Relaxed structures: PtTl2F6

A uniaxial stress strained PtTl2F6 along [1-100]. Positive strain is tensile. Indices refer to the conventional cell of the ordered crystal (P-3m1). The atoms and the rest of the lattice relaxed, so that the only stress is the imposed one.

PtTl2F6 (P-3m1), -3% uniaxial strain along [1-100], relaxed in r2SCAN (VASP):
{"group": "C2/m", "cell": {"a": 10.006, "b": 6.038, "c": 4.784, "beta": 90.53}, "sites": [["F", "4i", 0.1638, 0, 0.2272], ["F", "8j", 0.0819, 0.2362, 0.7788], ["Pt", "2a", 0, 0, 0], ["Tl", "4i", 0.1657, 0.5, 0.296]]}

PtTl2F6 (P-3m1), -3% uniaxial strain along [1-100], relaxed in PBEsol (GPAW):
{"group": "C2/m", "cell": {"a": 9.936, "b": 6.0, "c": 4.817, "beta": 90.85}, "sites": [["F", "4i", 0.1641, 0, 0.225], ["F", "8j", 0.0818, 0.2362, 0.7831], ["Pt", "2a", 0, 0, 0], ["Tl", "4i", 0.1661, 0.5, 0.29]]}

PtTl2F6 (P-3m1), -1.5% uniaxial strain along [1-100], relaxed in r2SCAN (VASP):
{"group": "C2/m", "cell": {"a": 10.161, "b": 5.994, "c": 4.761, "beta": 90.25}, "sites": [["F", "4i", 0.1619, 0, 0.2251], ["F", "8j", 0.0809, 0.238, 0.7773], ["Pt", "2a", 0, 0, 0], ["Tl", "4i", 0.1663, 0.5, 0.295]]}

PtTl2F6 (P-3m1), -1.5% uniaxial strain along [1-100], relaxed in PBEsol (GPAW):
{"group": "C2/m", "cell": {"a": 10.089, "b": 5.954, "c": 4.794, "beta": 90.41}, "sites": [["F", "4i", 0.1621, 0, 0.2221], ["F", "8j", 0.081, 0.2381, 0.7814], ["Pt", "2a", 0, 0, 0], ["Tl", "4i", 0.1665, 0.5, 0.2887]]}

PtTl2F6 (P-3m1), +1.5% uniaxial strain along [1-100], relaxed in r2SCAN (VASP):
{"group": "C2/m", "cell": {"a": 10.47, "b": 5.922, "c": 4.708, "beta": 90.21}, "sites": [["F", "4i", 0.1579, 0, 0.7772], ["F", "8j", 0.079, 0.2414, 0.225], ["Pt", "2a", 0, 0, 0], ["Tl", "4i", 0.1669, 0.5, 0.7075]]}

PtTl2F6 (P-3m1), +1.5% uniaxial strain along [1-100], relaxed in PBEsol (GPAW):
{"group": "C2/m", "cell": {"a": 10.396, "b": 5.877, "c": 4.751, "beta": 90.32}, "sites": [["F", "4i", 0.1578, 0, 0.7814], ["F", "8j", 0.0793, 0.2417, 0.2208], ["Pt", "2a", 0, 0, 0], ["Tl", "4i", 0.1666, 0.5, 0.7141]]}

PtTl2F6 (P-3m1), +3% uniaxial strain along [1-100], relaxed in r2SCAN (VASP):
{"group": "C2/m", "cell": {"a": 10.625, "b": 5.892, "c": 4.685, "beta": 90.38}, "sites": [["F", "4i", 0.1561, 0, 0.7785], ["F", "8j", 0.0779, 0.2429, 0.2259], ["Pt", "2a", 0, 0, 0], ["Tl", "4i", 0.1669, 0.5, 0.7086]]}

PtTl2F6 (P-3m1), +3% uniaxial strain along [1-100], relaxed in PBEsol (GPAW):
{"group": "C2/m", "cell": {"a": 10.55, "b": 5.847, "c": 4.728, "beta": 90.77}, "sites": [["F", "4i", 0.1557, 0, 0.7833], ["F", "8j", 0.0784, 0.2432, 0.2224], ["Pt", "2a", 0, 0, 0], ["Tl", "4i", 0.166, 0.5, 0.7161]]}

PtTl2F6 (P-3m1), +3% uniaxial strain along [1-100], other dimensions held, relaxed in r2SCAN (VASP):
{"group": "C2/m", "cell": {"a": 10.625, "b": 5.956, "c": 4.733, "beta": 90.0}, "sites": [["F", "4i", 0.1563, 0, 0.7792], ["F", "8j", 0.0776, 0.2405, 0.2233], ["Pt", "2a", 0, 0, 0], ["Tl", "4i", 0.1665, 0.5, 0.7094]]}

PtTl2F6 (P-3m1), +3% uniaxial strain along [1-100], other dimensions held, relaxed in PBEsol (GPAW):
{"group": "C2/m", "cell": {"a": 10.55, "b": 5.914, "c": 4.774, "beta": 90.0}, "sites": [["F", "4i", 0.1561, 0, 0.7822], ["F", "8j", 0.0779, 0.2409, 0.2184], ["Pt", "2a", 0, 0, 0], ["Tl", "4i", 0.166, 0.5, 0.7198]]}
